Relaxed structures: LaAlO3

Biaxial strain was applied to LaAlO3 in the (001) plane. Positive strain is tensile. Indices refer to the conventional cell of the ordered crystal (Pm-3m). The atoms and the rest of the lattice relaxed, so that the only stress is the imposed one.

LaAlO3 (Pm-3m), -2% biaxial strain in the (001) plane, relaxed in PBE (Quantum ESPRESSO):
{"group": "P4/mmm", "cell": {"a": 3.736, "c": 3.872}, "sites": [["Al", "1a", 0, 0, 0], ["La", "1d", 0.5, 0.5, 0.5], ["O", "1b", 0, 0, 0.5], ["O", "2f", 0, 0.5, 0]]}
